Relaxed structures: Hf3ZrS7Se

In Hf3ZrS7Se, one Hf atom in 12 (site 2 of 3) was replaced by Sn or Sb. All runs used one cell of 48 atoms, in which the atoms and the lattice relaxed.

Sn substituting for Hf (site 2 of 3) in Hf3ZrS7Se (P3m1), 1 in 12, relaxed in r2SCAN+D3(BJ):
{"group": "P3m1", "cell": {"a": 7.322, "c": 23.688}, "sites": [["Hf", "1a", 0, 0, 0.0006], ["Hf", "1a", 0, 0, 0.2477], ["Hf", "3d", 0.0023, 0.5011, 0.4919], ["Hf", "3d", 0.5, 0, 0.0006], ["Hf", "3d", 0.5, 0.0001, 0.2478], ["S", "1b", "1/3", "2/3", 0.0606], ["S", "1b", "1/3", "2/3", 0.308], ["S", "1b", "1/3", "2/3", 0.8147], ["S", "1c", "2/3", "1/3", 0.1878], ["S", "1c", "2/3", "1/3", 0.4337], ["S", "1c", "2/3", "1/3", 0.6926], ["S", "1c", "2/3", "1/3", 0.9406], ["S", "3d", 0.1631, 0.3261, 0.436], ["S", "3d", 0.1667, 0.3333, 0.9406], ["S", "3d", 0.1668, 0.3336, 0.1878], ["S", "3d", 0.1669, 0.3338, 0.6924], ["S", "3d", 0.333, 0.1665, 0.8145], ["S", "3d", 0.3332, 0.1666, 0.3077], ["S", "3d", 0.3333, 0.1667, 0.0606], ["Se", "1b", "1/3", "2/3", 0.561], ["Se", "3d", 0.3496, 0.1748, 0.5646], ["Sn", "1a", 0, 0, 0.5048], ["Zr", "1a", 0, 0, 0.7533], ["Zr", "3d", 0.0002, 0.5001, 0.7536]]}

Sn substituting for Hf (site 2 of 3) in Hf3ZrS7Se (P3m1), 1 in 12, relaxed in rVV10:
{"group": "P3m1", "cell": {"a": 7.403, "c": 23.612}, "sites": [["Hf", "1a", 0, 0, 0.0008], ["Hf", "1a", 0, 0, 0.2473], ["Hf", "3d", 0.0038, 0.5019, 0.4897], ["Hf", "3d", 0.5, 0, 0.0008], ["Hf", "3d", 0.5, 0.0001, 0.2474], ["S", "1b", "1/3", "2/3", 0.0617], ["S", "1b", "1/3", "2/3", 0.3086], ["S", "1b", "1/3", "2/3", 0.8161], ["S", "1c", "2/3", "1/3", 0.1865], ["S", "1c", "2/3", "1/3", 0.4313], ["S", "1c", "2/3", "1/3", 0.6926], ["S", "1c", "2/3", "1/3", 0.9398], ["S", "3d", 0.1626, 0.3252, 0.4345], ["S", "3d", 0.1666, 0.3333, 0.9398], ["S", "3d", 0.1668, 0.3336, 0.1864], ["S", "3d", 0.167, 0.3341, 0.692], ["S", "3d", 0.3327, 0.1663, 0.8158], ["S", "3d", 0.3331, 0.1665, 0.3083], ["S", "3d", 0.3334, 0.1667, 0.0618], ["Se", "1b", "1/3", "2/3", 0.5614], ["Se", "3d", 0.359, 0.1795, 0.5662], ["Sn", "1a", 0, 0, 0.5091], ["Zr", "1a", 0, 0, 0.7536], ["Zr", "3d", 0.0003, 0.5001, 0.7542]]}

Sn substituting for Hf (site 2 of 3) in Hf3ZrS7Se (P3m1), 1 in 12, relaxed in HSE06+D3(BJ):
{"group": "P3m1", "cell": {"a": 7.245, "c": 22.886}, "sites": [["Hf", "1a", 0, 0, 0.0003], ["Hf", "1a", 0, 0, 0.2478], ["Hf", "3d", 0.0021, 0.501, 0.4926], ["Hf", "3d", 0.5, 0, 0.0003], ["Hf", "3d", 0.5, 0.0001, 0.248], ["S", "1b", "1/3", "2/3", 0.0628], ["S", "1b", "1/3", "2/3", 0.3109], ["S", "1b", "1/3", "2/3", 0.8164], ["S", "1c", "2/3", "1/3", 0.1854], ["S", "1c", "2/3", "1/3", 0.4318], ["S", "1c", "2/3", "1/3", 0.6901], ["S", "1c", "2/3", "1/3", 0.9377], ["S", "3d", 0.162, 0.324, 0.4339], ["S", "3d", 0.1666, 0.3333, 0.9377], ["S", "3d", 0.1669, 0.3337, 0.1854], ["S", "3d", 0.167, 0.334, 0.6899], ["S", "3d", 0.3329, 0.1665, 0.8162], ["S", "3d", 0.3332, 0.1666, 0.3104], ["S", "3d", 0.3334, 0.1667, 0.0628], ["Se", "1b", "1/3", "2/3", 0.5641], ["Se", "3d", 0.3477, 0.1739, 0.5676], ["Sn", "1a", 0, 0, 0.5051], ["Zr", "1a", 0, 0, 0.7529], ["Zr", "3d", 0.0003, 0.5001, 0.7533]]}

Sb substituting for Hf (site 2 of 3) in Hf3ZrS7Se (P3m1), 1 in 12, relaxed in r2SCAN+D3(BJ):
{"group": "P3m1", "cell": {"a": 7.335, "c": 23.666}, "sites": [["Hf", "1a", 0, 0, 0.0006], ["Hf", "1a", 0, 0, 0.2478], ["Hf", "3d", 0.0031, 0.5016, 0.4917], ["Hf", "3d", 0.5, 0, 0.0006], ["Hf", "3d", 0.5001, 0.0001, 0.2479], ["S", "1b", "1/3", "2/3", 0.0606], ["S", "1b", "1/3", "2/3", 0.308], ["S", "1b", "1/3", "2/3", 0.8146], ["S", "1c", "2/3", "1/3", 0.1879], ["S", "1c", "2/3", "1/3", 0.4338], ["S", "1c", "2/3", "1/3", 0.6927], ["S", "1c", "2/3", "1/3", 0.9407], ["S", "3d", 0.1646, 0.3292, 0.4359], ["S", "3d", 0.1667, 0.3333, 0.9407], ["S", "3d", 0.1668, 0.3336, 0.1879], ["S", "3d", 0.1668, 0.3337, 0.6925], ["S", "3d", 0.3332, 0.1666, 0.8145], ["S", "3d", 0.3332, 0.1666, 0.3077], ["S", "3d", 0.3333, 0.1667, 0.0606], ["Sb", "1a", 0, 0, 0.505], ["Se", "1b", "1/3", "2/3", 0.5612], ["Se", "3d", 0.3524, 0.1762, 0.5644], ["Zr", "1a", 0, 0, 0.7534], ["Zr", "3d", 0.0002, 0.5001, 0.7536]]}

Sb substituting for Hf (site 2 of 3) in Hf3ZrS7Se (P3m1), 1 in 12, relaxed in rVV10:
{"group": "P3m1", "cell": {"a": 7.414, "c": 23.586}, "sites": [["Hf", "1a", 0, 0, 0.0009], ["Hf", "1a", 0, 0, 0.2474], ["Hf", "3d", 0.0045, 0.5023, 0.49], ["Hf", "3d", 0.5, 0, 0.0008], ["Hf", "3d", 0.5001, 0.0001, 0.2475], ["S", "1b", "1/3", "2/3", 0.0617], ["S", "1b", "1/3", "2/3", 0.3086], ["S", "1b", "1/3", "2/3", 0.816], ["S", "1c", "2/3", "1/3", 0.1865], ["S", "1c", "2/3", "1/3", 0.4318], ["S", "1c", "2/3", "1/3", 0.6925], ["S", "1c", "2/3", "1/3", 0.9399], ["S", "3d", 0.1647, 0.3294, 0.4342], ["S", "3d", 0.1666, 0.3333, 0.9399], ["S", "3d", 0.1668, 0.3336, 0.1865], ["S", "3d", 0.1669, 0.3339, 0.692], ["S", "3d", 0.3329, 0.1664, 0.8157], ["S", "3d", 0.3332, 0.1666, 0.3083], ["S", "3d", 0.3334, 0.1667, 0.0617], ["Sb", "1a", 0, 0, 0.5085], ["Se", "1b", "1/3", "2/3", 0.5618], ["Se", "3d", 0.3592, 0.1796, 0.5661], ["Zr", "1a", 0, 0, 0.7537], ["Zr", "3d", 0.0003, 0.5002, 0.7542]]}
